Relaxed structures: WCrN2

Films of WCrN2 with (110) faces were cut to different thicknesses. Each has the bulk's composition, and bare surfaces. The in-plane lattice was held at the bulk's, and all atoms relaxed.

WCrN2 (I4mm), relaxed in PBE (GPAW):
{"group": "I4mm", "cell": {"a": 2.772, "c": 11.424}, "sites": [["Cr", "2a", 0, 0, 0.1038], ["N", "2a", 0, 0, 0.352], ["N", "2a", 0, 0, 0.6446], ["W", "2a", 0, 0, 0.8996]]}

The (110) surface of WCrN2 (I4mm), 3.9 Å film, relaxed in PBE (GPAW) (doubtful):
8
Lattice="6.0369 0.0776 0 -1.32 3.6908 0 0 0 14.9578" pbc="T T F"
N 3.398 3.297 6.394
N 0.682 2.325 6.485
W 3.796 1.358 6.577
Cr 1.558 0.557 6.681
Cr 0.898 2.402 8.277
W 3.136 3.203 8.381
N 1.342 0.48 8.473
N 4.058 1.451 8.564

The (110) surface of WCrN2 (I4mm), 5.9 Å film, relaxed in PBE (GPAW) (doubtful):
12
Lattice="6.0369 0.0776 0 -1.32 3.6908 0 0 0 16.9157" pbc="T T F"
N 3.393 3.295 6.292
W 3.657 1.308 6.563
N 0.658 2.317 6.586
Cr 1.465 0.524 6.7
N 1.099 0.393 8.458
N 4.318 1.544 8.458
Cr 1.12 2.482 8.458
W 3.417 3.304 8.458
Cr 1.465 0.524 10.215
N 0.658 2.317 10.329
W 3.657 1.308 10.352
N 3.393 3.295 10.624

The (110) surface of WCrN2 (I4mm), 7.8 Å film, relaxed in PBE (GPAW) (doubtful):
16
Lattice="6.0369 0.0776 0 -1.32 3.6908 0 0 0 18.8735" pbc="T T F"
N 3.365 3.285 6.276
W 3.753 1.342 6.482
N 0.652 2.315 6.546
Cr 1.537 0.55 6.724
N 4.252 1.521 8.407
Cr 0.962 2.426 8.437
W 3.137 3.203 8.369
N 1.208 0.432 8.491
Cr 1.622 0.58 10.436
N 0.548 2.277 10.383
W 3.797 1.358 10.505
N 3.592 3.366 10.466
Cr 0.877 2.395 12.149
N 1.312 0.469 12.327
W 3.093 3.188 12.391
N 4.025 1.44 12.597
